Computed properties of BaMnF6 (Fm-3m)

This crystal was modelled from CaMnF6 (Fm-3m) by replacing Ca by Ba.

Method
Structure relaxed by HSE06 in our DFT code. Also run on that structure: PBEsol+U+SOC (VASP; U = 4 eV on Mn d, U = 5 eV on Zn d). Relaxed separately: r2SCAN (our DFT code).

Computing times, on virtual CPUs of a shared AMD EPYC server
Method | k-points | One run
HSE06 (our DFT code) | 5×5×5 | 71 s on 4 CPUs
r2SCAN (our DFT code) | 5×5×5 | 46 s on 1 CPU
PBEsol+U+SOC (VASP) | 5×5×5 | not given
B3PW91 (VASP) | 3×3×3 | not given
PBEsol+DMFT (w2dynamics) | 10×10×10 | not given
One run is the wall time to compute the 8-atom cell from scratch, at fixed geometry with those k-points, plus any analysis of its bands, orbitals and charges, which differs between methods. DMFT's k-points and times are for primitive cells, which can have fewer atoms, and one run covers its bands and all the iterations of its loop.

The formation energy's elemental references include antiferromagnetic fcc Mn. Bulk BaMnF6 was computed with parallel spins. At its relaxed geometry under PBEsol, the lower of two antiparallel starts ends within 15 meV per magnetic atom, so the true order is left open.

Structure
{"space_group": "Fm-3m (No. 225)", "abc_angstrom": [8.773, 8.773, 8.773], "angles": [90, 90, 90], "sites": [["F", "24e", 0, 0, 0.2947], ["Ba", "4a", 0, 0, 0], ["Mn", "4b", 0, 0, 0.5]]}

Ba has 6 F at 2.59 Å; Mn has 6 F at 1.80 Å.

Properties
Band gap (eV): HSE06 gives 5.68, r2SCAN gives 3.61, PBEsol+U+SOC gives 3.47
Formation energy (eV/atom): HSE06 gives −3.119, r2SCAN gives −3.289
Spin moment per atom (μB): HSE06 gives 0.38, r2SCAN gives 0.38, PBEsol+U+SOC gives 0.37
Volume per atom (Å³): HSE06 gives 21.10, r2SCAN gives 21.12
Bulk modulus (GPa): HSE06 gives 44, r2SCAN gives 45
Shear modulus (GPa): HSE06 gives 16, r2SCAN gives 15

TASK in the program GPAW has no result, as it didn't converge within the allowed steps. Dynamical mean-field theory (PBEsol+DMFT in w2dynamics; U = 6.8 eV and J = 0.76 eV on Mn d; a static U of 12 eV on F p) describes the paramagnet at 600 K. Such results depend on U and J, and a gap is typically 0.6 eV off. The paramagnet is an insulator, whose states are 73% Mn d just below the gap and 85% just above. It has a gap of about 3.8 eV and unscreened d moments of up to 3.0 μB.

Stability
At 0 K, PBEsol in our DFT code finds a vibration that is very soft or unstable.